NbWTa6P8 (P3m1)

NbWTa6P8 was built from NbWMo6P8 (P3m1; itself made from MoP by substitution) by replacing Mo by Ta.

How was it computed?
The geometry is from PBEsol (VASP, 500 eV cutoff) under symmetry constraints. Values from the machine-learned potential PET-OMat-S follow a separate relaxation.

Computing times, on virtual CPUs of a shared server
Method | k-points | One run
PBEsol (VASP) | 12×12×1 | 3.3 min on 6 CPUs
PET-OMat-S | n/a | under 1 s on 1 CPU
One run is the wall time to compute the 16-atom cell from scratch, at fixed geometry with those k-points, plus any analysis of its bands, orbitals and charges, which differs between methods.

The density of states is a broadened average over interpolated bands, and can be 20% or more from the value at the Fermi level itself. The formation energy's elemental references include orthorhombic P.

What does the calculation predict?
Property | Method and value
Formation energy (eV/atom) | PBEsol gives −0.957, PET-OMat-S gives −0.861
Volume per atom (Å³) | PBEsol gives 15.34, PET-OMat-S gives 15.78
Bulk modulus (GPa) | PET-OMat-S gives 198
Density of states within 0.4 eV of E_F (states/eV per atom) | PBEsol gives 0.23

It has no band gap in PBEsol, and the states at the Fermi level are mainly Ta d.

What is known of its stability?
At 0 K, PET-OMat-S finds no imaginary vibration in a supercell of 64 atoms.

Where are the atoms?
data_NbWTa6P8
_symmetry_space_group_name_H-M 'P3m1'
_symmetry_Int_Tables_number 156
_cell_length_a 3.277
_cell_length_b 3.277
_cell_length_c 26.384
_cell_angle_alpha 90
_cell_angle_beta 90
_cell_angle_gamma 120
loop_
_atom_site_label
_atom_site_fract_x
_atom_site_fract_y
_atom_site_fract_z
P1 0 0 0.9359
P2 0 0 0.8101
P3 0 0 0.6848
P4 0 0 0.5654
P5 0 0 0.4399
P6 0 0 0.3141
P7 0 0 0.1879
P8 0 0 0.062
Nb1 0.3333 0.6667 0.3768
Ta1 0.3333 0.6667 0.999
Ta2 0.3333 0.6667 0.8732
Ta3 0.3333 0.6667 0.7474
Ta4 0.3333 0.6667 0.5026
Ta5 0.3333 0.6667 0.2509
Ta6 0.3333 0.6667 0.1249
W1 0.3333 0.6667 0.6251